Sn2Pb7Si (R3m)

Sn2Pb7Si was built from Sn2Ge7Si (R3m; itself made from Ge by substitution) by replacing Ge by Pb.

The geometry is from PBE (VASP, 520 eV cutoff) under symmetry constraints. Values from the machine-learned potential MACE-MPA-0 follow a separate relaxation.

Computing times, on virtual CPUs of a shared server
Method | k-points | One run
PBE (VASP) | 8×8×8 | 5 min on 16 CPUs
SCAN (VASP) | 8×8×8 | 39 min on 16 CPUs
MACE-MPA-0 | n/a | under 1 s on 1 CPU
One run is the wall time to compute the 10-atom cell from scratch, at fixed geometry with those k-points, plus any analysis of its bands, orbitals and charges, which differs between methods.

A machine-learned potential finds that this structure, once disturbed, distorts and gains at least 149 meV per atom. The density of states is a broadened average over interpolated bands, and can be 20% or more from the value at the Fermi level itself.

The crystal is trigonal (R3m). Its primitive cell in extended XYZ format, in Å:
10
Lattice="-4.813 0 0 -2.4065 4.1682 0 2.4065 -1.3894 -19.8782" pbc="T T T"
Si 0 0 -11.92
Pb 0 0 -0.056
Pb -4.813 2.779 -4.977
Pb -4.813 2.779 -8.019
Pb 0 0 -9.214
Pb -2.407 1.389 -12.647
Pb -2.406 1.389 -15.725
Pb -4.813 2.779 -16.89
Sn -2.407 1.389 -1.077
Sn -2.407 1.389 -3.958

Property | PBE | MACE-MPA-0
Formation energy (eV/atom) | 0.273 | 0.288
Volume per atom (Å³) | 39.88 | 38.39
Bulk modulus (GPa) | n/a | 30
Density of states at E_F (states/eV per atom) | 0.28 | n/a
Shear modulus (GPa) | n/a | 7
Debye temperature from elasticity (K) | n/a | 98

It has no band gap in PBE, and the states at the Fermi level are mainly Pb p. Local-orbital PBE in the program CP2K disagrees on the Debye temperature from elasticity, giving 130 K.

At 0 K, local-orbital PBE in the program CP2K finds no imaginary vibration at the zone centre. In PBE it is unstable against its elements.